ZnSc2GeN4 (I-42m)

ZnSc2GeN4 was derived from ZnGa2GeN4 (I-42m) by replacing Ga by Sc.

Method
The geometry is from PBEsol (VASP, 520 eV cutoff) under symmetry constraints. Values from the hybrid HSE06 (VASP) and the machine-learned potential PET-OMat-S follow a separate relaxation.

Computing times, on virtual CPUs of a shared Intel Xeon server
Method | k-points | One run
PBEsol (VASP) | 7×7×7 | 1.7 min on 1 CPU
r2SCAN (VASP) | 7×7×7 | 2.3 min on 4 CPUs
M11 (VASP) | 4×4×4 | 17 min on 12 CPUs
HSE06 (VASP) | 4×4×4 | 13 min on 16 CPUs
PET-OMat-S | n/a | under 1 s on 1 CPU
One run is the wall time to compute the 8-atom cell from scratch, at fixed geometry with those k-points, plus any analysis of its bands, orbitals and charges, which differs between methods. Semilocal runs correct the energies, forces and stresses of HSE06 (VASP) for a coarse k-mesh, and a single run's time leaves them out.

The HSE06 k-mesh is coarse, which can put its gap about 0.05 eV off.

Structure
The crystal is tetragonal (I-42m). Its primitive cell in JSON:
{"lattice_angstrom": [[-2.3583, 2.3583, 4.6113], [2.3583, -2.3583, 4.6113], [2.3583, 2.3583, -4.6113]], "species": ["N", "N", "N", "N", "Zn", "Sc", "Sc", "Ge"], "fractional": [[0.1519, 0.6138, 0.0], [0.3862, 0.3862, 0.5381], [0.6138, 0.1519, 0.0], [0.8481, 0.8481, 0.4619], [0.0, 0.0, 0.0], [0.25, 0.75, 0.5], [0.75, 0.25, 0.5], [0.5, 0.5, 0.0]]}

Properties
Property | PBEsol | HSE06 | PET-OMat-S
Band gap (eV) | 2.10 | 3.35 | n/a
Formation energy (eV/atom) | −0.973 | −0.986 | −0.912
Volume per atom (Å³) | 12.82 | 12.98 | 13.26
Mean static permittivity | 12.5 | n/a | n/a
Bulk modulus (GPa) | 154 | n/a | 139
Harmonic-mean electron mass (m_e) | 0.314 | n/a | n/a

In PBEsol the gap is indirect; the valence edge is mainly N p. M11 typically makes a semiconductor's gap 4.2 eV too wide. The hybrid M11 in the program VASP disagrees on the band gap, giving 8.58 eV.

Stability
At 0 K, PBEsol finds no imaginary vibration at the zone centre.